Monoclinic NiAgCuAl4 from first principles

This crystal was modelled from Ag2CuAl4 (R3m; itself made from Al by substitution) by replacing 50% of the Ag by Ni in an ordered pattern.

We optimised the atoms and lattice with plane-wave PBEsol in our DFT code, keeping the symmetry. For comparison we relaxed it with the hybrid HSE06 (our DFT code) and the machine-learned potential SevenNet-0.

Computing times, on virtual CPUs of a shared AMD EPYC server
Method | k-points | One run
PBEsol (our DFT code) | 12×7×2 | 92 s on 1 CPU
r2SCAN (VASP) | 12×7×2 | not given
mBEEF (VASP) | 12×7×2 | not given
HSE06 (our DFT code) | 11×7×2 | 90 s on 6 CPUs
SevenNet-0 | n/a | under 1 s on 1 CPU
One run is the wall time to compute the 14-atom cell from scratch, at fixed geometry with those k-points, plus any analysis of its bands, orbitals and charges, which differs between methods.

The properties listed below are for a state with no moment on Ni. HSE06 tends to make a metal's bands too wide and its moments too large, so a GGA is often nearer to measurement. The density of states is a broadened average over interpolated bands, and can be 20% or more from the value at the Fermi level itself.

Property | Method and value
Formation energy (eV/atom) | PBEsol gives −0.148, HSE06 gives −0.143, SevenNet-0 gives −0.167
Volume per atom (Å³) | PBEsol gives 14.18, HSE06 gives 14.46, SevenNet-0 gives 14.84
Bulk modulus (GPa) | SevenNet-0 gives 108
Density of states within 0.4 eV of E_F (states/eV per atom) | PBEsol gives 0.36, HSE06 gives 0.26

It has no band gap in PBEsol. It has none in HSE06 either.

At 0 K, SevenNet-0 finds it unstable, with imaginary vibration in a supercell of 56 atoms (down to 44i cm⁻¹). Its PBEsol energy of mixing from Ag2CuAl4 and Ni2CuAl4 in the R3m structure is +31 meV/atom.

data_NiAgCuAl4
_symmetry_space_group_name_H-M 'Pm'
_symmetry_Int_Tables_number 6
_cell_length_a 4.878
_cell_length_b 2.819
_cell_length_c 14.527
_cell_angle_alpha 90
_cell_angle_beta 96.48
_cell_angle_gamma 90
loop_
_atom_site_label
_atom_site_fract_x
_atom_site_fract_y
_atom_site_fract_z
Al1 0.714 0 0.1356
Al2 0.2091 0.5 0.1301
Al3 0.9455 0.5 0.2953
Al4 0.4196 0 0.2865
Al5 0.8584 0 0.5736
Al6 0.3581 0.5 0.5733
Al7 0.2951 0 0.8644
Al8 0.7692 0.5 0.8535
Cu1 0.988 0 0.9948
Cu2 0.5087 0.5 0.9987
Ni1 0.1432 0 0.433
Ag1 0.6391 0.5 0.4295
Ag2 0.0784 0.5 0.718
Ni2 0.5735 0 0.7137